Crystal record: SrFe3V4O12 (C2/m)

The starting structure is that of CaMn3V4O12 (Im-3), with Mn replaced by Fe, and Ca replaced by Sr.

VASP relaxed the atoms and the lattice in PBE+U, with PBE PAW potentials (O, V_pv, Fe_pv, Sr_sv), a 520 eV cutoff, Gaussian smearing of 0.05 eV, U = 3.25 eV on V d, U = 5.3 eV on Fe d and 4×4×4 k-points along the computed cell's own vectors. r2SCAN was run once at that geometry, with no U, from the same starting spins. The spins are collinear and spin–orbit coupling is left out, so no moment has an orbital part. An atom's moment is the part within a sphere round it, so the atoms' moments needn't add up to the cell's. In a test, such moments on V to Ni lay typically 0.2 to 0.4 μB from measured ordered moments. In a test, a search of spin orders like the one below ended with antiparallel spins for three in four known antiferromagnets, and with parallel ones for seven in eight ferromagnets.

Computing times, on virtual CPUs of a shared server
Method | k-points | Work | Runs | Total CPU time
PBE+U (VASP) | 4×4×4 | 1 cell of 20 atoms, relaxed | 13 | 35 h
r2SCAN (VASP) | 4×4×4 | 1 cell of 20 atoms, fixed geometry | 1 | 2.1 h
A total includes any relaxation, mostly from another method's geometry, and further runs for band edges, spin states, other properties or references, whose cells and meshes can differ.

The relaxed crystal lies within 0.1 Å of the higher symmetry Immm. In a test of crystals so near a higher symmetry, about one in twenty had stopped over 1 meV per atom short of its minimum. The PBE+U formation energy is against the pure elements, each relaxed by the same method but with no U on V or Fe. It includes the fitted corrections of Wang et al. (2021) that the Materials Project uses: −0.687 eV for each O, −1.700 eV for each V and −2.256 eV for each Fe. In a test on known compounds, such values lay typically 0.05 eV per atom from measured enthalpies, and over 0.18 in one case of ten. It doesn't show whether the crystal is stable against other compounds.

The crystal is monoclinic, C2/m (No. 12), with a = 10.556 Å, b = 7.589 Å, c = 7.506 Å, β = 134.6°. These and the sites are of the conventional cell, and the computed one has 20 atoms.

Element | Site | Position | Spin moment in PBE+U (μB) | Spin moment in r2SCAN (μB)
O | 8j | 0.4947, 0.2020, 0.1855 | −0.02 | −0.01
O | 4i | 0.1920, 0, 0.4953 | 0.01 | 0.05
O | 4i | 0.8081, 0, 0.1065 | 0.01 | 0.03
O | 8j | 0.3001, 0.1913, 0.3067 | 0.03 | 0.02
V | 4e | 1/4, 1/4, 0 | 1.05 | 1.07
V | 4f | 1/4, 1/4, 1/2 | −1.00 | −1.04
Fe | 2b | 0, 1/2, 0 | 3.72 | 3.65
Fe | 2c | 0, 0, 1/2 | 3.72 | 3.70
Fe | 2d | 0, 1/2, 1/2 | −3.72 | −3.67
Sr | 2a | 0, 0, 0 | 0.00 | 0.00

Property | Method and value
Net spin moment of the 20-atom cell | PBE+U gives 4.00 μB, r2SCAN gives 4.08 μB
Formation energy | PBE+U gives −2.280 eV/atom
Volume | PBE+U gives 10.71 Å³ per atom

In PBE+U the state given has antiparallel spins that don't cancel, and a gap at the computed k-points. Its spins started with sizes of 3 μB on V and 5 μB on Fe. The crystal was first relaxed from a start with parallel spins, and two other patterns of signs were then tried at that geometry. The lower lay 137 meV per atom of Fe or V below the first state, so it was relaxed in its turn and is the one given. The first had parallel spins, with a net moment of 16.00 μB for this cell. An order that wasn't tried may lie lower. The relaxation kept the symmetry of the atoms and their starting spins. Any distortions of under 0.02 Å were then averaged out. The crystal started in the space group Im-3 and ended in C2/m. That change may belong to this one state at 0 K, and need not be seen in a sample.